Relaxed structures: MgNbCo2

Films of MgNbCo2 with (110) faces were cut to different thicknesses. Each has the bulk's composition, and bare surfaces. The in-plane lattice was held at the bulk's, and all atoms relaxed.

MgNbCo2 (P4/mmm), spin-polarized, relaxed in PBEsol:
{"group": "P4/mmm", "cell": {"a": 3.025, "c": 6.083}, "sites": [["Co", "2h", 0.5, 0.5, 0.2772], ["Mg", "1a", 0, 0, 0], ["Nb", "1b", 0, 0, 0.5]]}

The (110) surface of MgNbCo2 (P4/mmm), 4.3 Å film, spin-polarized, relaxed in PBEsol:
8
Lattice="6.083 0 0 0 4.2774 0 0 0 15.1385" pbc="T T F"
Mg 0 2.139 6.359
Nb 3.042 2.139 6.449
Co 1.728 0 6.764
Co 4.355 0 6.764
Co 1.728 2.139 8.374
Co 4.355 2.139 8.374
Nb 3.042 0 8.689
Mg 0 0 8.779

The (110) surface of MgNbCo2 (P4/mmm), 6.4 Å film, spin-polarized, relaxed in PBEsol:
12
Lattice="6.083 0 0 0 4.2774 0 0 0 17.277" pbc="T T F"
Mg 0 2.139 6.325
Nb 3.042 2.139 6.485
Co 1.712 0 6.672
Co 4.371 0 6.672
Mg 0 0 8.638
Nb 3.042 0 8.638
Co 1.713 2.139 8.638
Co 4.37 2.139 8.638
Co 1.712 0 10.605
Co 4.371 0 10.605
Nb 3.042 2.139 10.792
Mg 0 2.139 10.952

The (110) surface of MgNbCo2 (P4/mmm), 8.6 Å film, spin-polarized, relaxed in PBEsol:
16
Lattice="6.083 0 0 0 4.2774 0 0 0 19.4155" pbc="T T F"
Mg 0 2.139 6.316
Nb 3.042 2.139 6.476
Co 1.716 0 6.695
Co 4.367 0 6.695
Nb 3.042 0 8.642
Co 1.691 2.139 8.557
Co 4.392 2.139 8.557
Mg 0 0 8.653
Mg 0 2.139 10.762
Nb 3.042 2.139 10.774
Co 1.691 0 10.858
Co 4.392 0 10.858
Co 1.716 2.139 12.721
Co 4.367 2.139 12.721
Nb 3.042 0 12.939
Mg 0 0 13.1
